Relaxed structures: BaZn2AlGe

Films of BaZn2AlGe with (100) faces were cut to different thicknesses. Each has the bulk's composition, and bare surfaces. Indices refer to the conventional cell of the ordered crystal (I4mm). The in-plane lattice was held at the bulk's, and all atoms relaxed.

BaZn2AlGe (I4mm), relaxed in r2SCAN+SOC:
{"group": "I4mm", "cell": {"a": 4.499, "c": 10.863}, "sites": [["Al", "2a", 0, 0, 0.6238], ["Ba", "2a", 0, 0, 0.9997], ["Ge", "2a", 0, 0, 0.3817], ["Zn", "4b", 0, 0.5, 0.2499]]}

The (100) surface of BaZn2AlGe (I4mm), 6.7 Å film, relaxed in r2SCAN:
15
Lattice="10.8691 0 0 0 4.4985 0 0 0 17.4434" pbc="T T F"
Al 1.279 2.249 6.384
Ba 5.498 2.249 6.373
Ge 9.507 2.249 6.39
Zn 8.362 0 6.495
Zn 2.576 0 6.674
Ge 4.201 0 8.722
Al 6.812 0 8.722
Ba 10.778 0 8.722
Zn 2.665 2.249 8.722
Zn 8.217 2.249 8.722
Zn 2.576 0 10.769
Zn 8.362 0 10.949
Al 1.279 2.249 11.06
Ba 5.498 2.249 11.07
Ge 9.507 2.249 11.054

The (100) surface of BaZn2AlGe (I4mm), 6.7 Å film, relaxed in PBEsol:
15
Lattice="10.762 0 0 0 4.4434 0 0 0 17.4434" pbc="T T F"
Al 1.262 2.222 6.412
Ba 5.446 2.222 6.402
Ge 9.399 2.222 6.401
Zn 8.25 0 6.514
Zn 2.574 0 6.676
Ge 4.159 0 8.722
Al 6.75 0 8.722
Ba 10.684 0 8.722
Zn 2.651 2.222 8.722
Zn 8.15 2.222 8.722
Zn 2.574 0 10.767
Zn 8.25 0 10.929
Al 1.262 2.222 11.032
Ba 5.446 2.222 11.041
Ge 9.399 2.222 11.043

The (100) surface of BaZn2AlGe (I4mm), 8.9 Å film, relaxed in r2SCAN:
20
Lattice="10.8691 0 0 0 4.4985 0 0 0 19.6651" pbc="T T F"
Ba 5.488 2.249 6.276
Al 1.272 2.249 6.375
Zn 8.379 0 6.484
Ge 9.521 2.249 6.478
Zn 2.578 0 6.561
Ge 4.161 0 8.55
Al 6.81 0 8.593
Zn 2.659 2.249 8.689
Ba 10.837 0 8.796
Zn 8.183 2.249 8.757
Zn 2.748 0 10.908
Ba 5.403 2.249 10.869
Zn 8.094 0 10.976
Al 1.376 2.249 11.072
Ge 9.596 2.249 11.115
Zn 8.013 2.249 13.104
Ge 4.087 0 13.187
Zn 2.944 2.249 13.181
Al 6.706 0 13.29
Ba 0.054 0 13.389

The (100) surface of BaZn2AlGe (I4mm), 8.9 Å film, relaxed in PBEsol:
20
Lattice="10.762 0 0 0 4.4434 0 0 0 19.6651" pbc="T T F"
Ba 5.428 2.222 6.33
Al 1.266 2.222 6.4
Zn 8.272 0 6.515
Ge 9.415 2.222 6.499
Zn 2.576 0 6.567
Ge 4.112 0 8.583
Al 6.737 0 8.622
Zn 2.644 2.222 8.703
Ba 10.738 0 8.791
Zn 8.112 2.222 8.773
Zn 2.731 0 10.892
Ba 5.357 2.222 10.874
Zn 8.025 0 10.962
Al 1.356 2.222 11.043
Ge 9.493 2.222 11.082
Zn 7.957 2.222 13.098
Ge 4.034 0 13.166
Zn 2.891 2.222 13.15
Ba 0.047 0 13.335
Al 6.647 0 13.265

The (100) surface of BaZn2AlGe (I4mm), 11.1 Å film, relaxed in r2SCAN:
25
Lattice="10.8691 0 0 0 4.4985 0 0 0 21.8868" pbc="T T F"
Ba 5.534 2.249 6.321
Al 1.243 2.249 6.36
Ge 9.507 2.249 6.431
Zn 8.35 0 6.505
Zn 2.575 0 6.641
Ge 4.178 0 8.635
Al 6.78 0 8.618
Zn 2.706 2.249 8.618
Ba 10.831 0 8.729
Zn 8.179 2.249 8.751
Zn 2.723 0 10.943
Zn 8.12 0 10.943
Al 1.397 2.249 10.943
Ba 5.406 2.249 10.943
Ge 9.592 2.249 10.943
Zn 8.179 2.249 13.136
Ba 10.831 0 13.158
Ge 4.178 0 13.252
Al 6.78 0 13.269
Zn 2.706 2.249 13.269
Zn 2.575 0 15.246
Zn 8.35 0 15.382
Al 1.243 2.249 15.526
Ge 9.507 2.249 15.455
Ba 5.534 2.249 15.566

The (100) surface of BaZn2AlGe (I4mm), 11.1 Å film, relaxed in PBEsol:
25
Lattice="10.762 0 0 0 4.4434 0 0 0 21.8868" pbc="T T F"
Al 1.242 2.222 6.403
Ba 5.458 2.222 6.382
Zn 8.243 0 6.539
Ge 9.397 2.222 6.469
Zn 2.573 0 6.66
Al 6.714 0 8.65
Ge 4.127 0 8.676
Ba 10.734 0 8.737
Zn 2.686 2.222 8.652
Zn 8.108 2.222 8.767
Zn 2.702 0 10.943
Zn 8.053 0 10.943
Al 1.375 2.222 10.943
Ba 5.365 2.222 10.943
Ge 9.495 2.222 10.943
Ba 10.734 0 13.149
Zn 8.108 2.222 13.12
Ge 4.127 0 13.211
Al 6.714 0 13.237
Zn 2.686 2.222 13.235
Zn 2.573 0 15.227
Zn 8.243 0 15.348
Ge 9.397 2.222 15.418
Al 1.242 2.222 15.484
Ba 5.458 2.222 15.505

The (100) surface of BaZn2AlGe (I4mm), 13.3 Å film, relaxed in r2SCAN:
30
Lattice="10.8691 0 0 0 4.4985 0 0 0 24.1085" pbc="T T F"
Ba 5.522 2.249 6.291
Al 1.24 2.249 6.36
Ge 9.506 2.249 6.434
Zn 8.369 0 6.454
Zn 2.563 0 6.605
Ge 4.175 0 8.585
Al 6.788 0 8.566
Zn 2.702 2.249 8.622
Ba 10.831 0 8.733
Zn 8.171 2.249 8.753
Zn 2.715 0 10.925
Zn 8.149 0 10.885
Al 1.375 2.249 10.944
Ba 5.419 2.249 10.895
Ge 9.591 2.249 10.98
Ge 4.157 0 13.129
Al 6.81 0 13.165
Ba 10.853 0 13.214
Zn 2.714 2.249 13.223
Zn 8.149 2.249 13.183
Zn 2.737 0 15.355
Ba 5.396 2.249 15.376
Zn 8.136 0 15.486
Al 1.353 2.249 15.543
Ge 9.609 2.249 15.524
Zn 7.997 2.249 17.504
Ge 4.072 0 17.675
Al 6.675 0 17.748
Zn 2.934 2.249 17.655
Ba 0.087 0 17.817

The (100) surface of BaZn2AlGe (I4mm), 13.3 Å film, relaxed in PBEsol:
30
Lattice="10.762 0 0 0 4.4434 0 0 0 24.1085" pbc="T T F"
Al 1.234 2.222 6.416
Ba 5.448 2.222 6.369
Zn 8.259 0 6.502
Ge 9.395 2.222 6.485
Zn 2.556 0 6.642
Ge 4.125 0 8.644
Al 6.722 0 8.617
Zn 2.681 2.222 8.667
Ba 10.73 0 8.759
Zn 8.1 2.222 8.786
Zn 2.696 0 10.929
Zn 8.082 0 10.899
Ba 5.377 2.222 10.91
Al 1.359 2.222 10.953
Ge 9.494 2.222 10.991
Ge 4.113 0 13.117
Al 6.74 0 13.156
Ba 10.758 0 13.199
Zn 2.701 2.222 13.209
Zn 8.077 2.222 13.18
Zn 2.719 0 15.323
Ba 5.349 2.222 15.35
Zn 8.062 0 15.441
Al 1.341 2.222 15.492
Ge 9.506 2.222 15.464
Zn 7.937 2.222 17.467
Ge 4.014 0 17.623
Zn 2.878 2.222 17.606
Ba 0.067 0 17.74
Al 6.616 0 17.693

The (100) surface of BaZn2AlGe (I4mm), 13.3 Å film, relaxed in r2SCAN+SOC:
30
Lattice="10.8629 0 0 0 4.4992 0 0 0 24.1085" pbc="T T F"
Ba 5.52 2.25 6.292
Al 1.241 2.25 6.359
Ge 9.5 2.25 6.434
Zn 8.363 0 6.453
Zn 2.563 0 6.603
Ge 4.172 0 8.584
Al 6.785 0 8.566
Zn 2.699 2.25 8.622
Ba 10.826 0 8.733
Zn 8.167 2.25 8.754
Zn 2.713 0 10.926
Zn 8.143 0 10.885
Al 1.374 2.25 10.945
Ba 5.414 2.25 10.894
Ge 9.586 2.25 10.98
Ge 4.154 0 13.128
Al 6.806 0 13.164
Ba 10.846 0 13.215
Zn 2.712 2.25 13.224
Zn 8.144 2.25 13.182
Zn 2.736 0 15.355
Ba 5.394 2.25 15.376
Zn 8.131 0 15.486
Al 1.353 2.25 15.542
Ge 9.603 2.25 15.524
Zn 7.995 2.25 17.506
Ge 4.069 0 17.675
Al 6.672 0 17.749
Zn 2.932 2.25 17.656
Ba 0.089 0 17.817
